Relaxed structures: KMo3S3

Biaxial strain was applied to KMo3S3 in the (0001) plane. Positive strain is tensile. Indices refer to the conventional cell of the ordered crystal (P63/m). The atoms and the rest of the lattice relaxed, so that the only stress is the imposed one.

KMo3S3 (P63/m), -0.5% biaxial strain in the (0001) plane, relaxed in PBEsol (GPAW):
{"group": "P6_3/m", "cell": {"a": 8.684, "c": 4.397}, "sites": [["K", "2d", "1/3", "2/3", 0.75], ["Mo", "6h", 0.0322, 0.8424, 0.75], ["S", "6h", 0.0619, 0.7078, 0.25]]}

KMo3S3 (P63/m), -1% biaxial strain in the (0001) plane, relaxed in PBEsol (GPAW):
{"group": "P6_3/m", "cell": {"a": 8.64, "c": 4.399}, "sites": [["K", "2d", "1/3", "2/3", 0.75], ["Mo", "6h", 0.0321, 0.8415, 0.75], ["S", "6h", 0.0618, 0.7062, 0.25]]}

KMo3S3 (P63/m), -1.5% biaxial strain in the (0001) plane, relaxed in PBEsol (GPAW):
{"group": "P6_3/m", "cell": {"a": 8.597, "c": 4.401}, "sites": [["K", "2d", "1/3", "2/3", 0.75], ["Mo", "6h", 0.0322, 0.8407, 0.75], ["S", "6h", 0.0619, 0.7048, 0.25]]}

KMo3S3 (P63/m), -1.5% biaxial strain in the (0001) plane, other dimensions held, relaxed in PBEsol (GPAW):
{"group": "P6_3/m", "cell": {"a": 8.597, "c": 4.396}, "sites": [["K", "2d", "1/3", "2/3", 0.75], ["Mo", "6h", 0.0322, 0.8407, 0.75], ["S", "6h", 0.0619, 0.7047, 0.25]]}
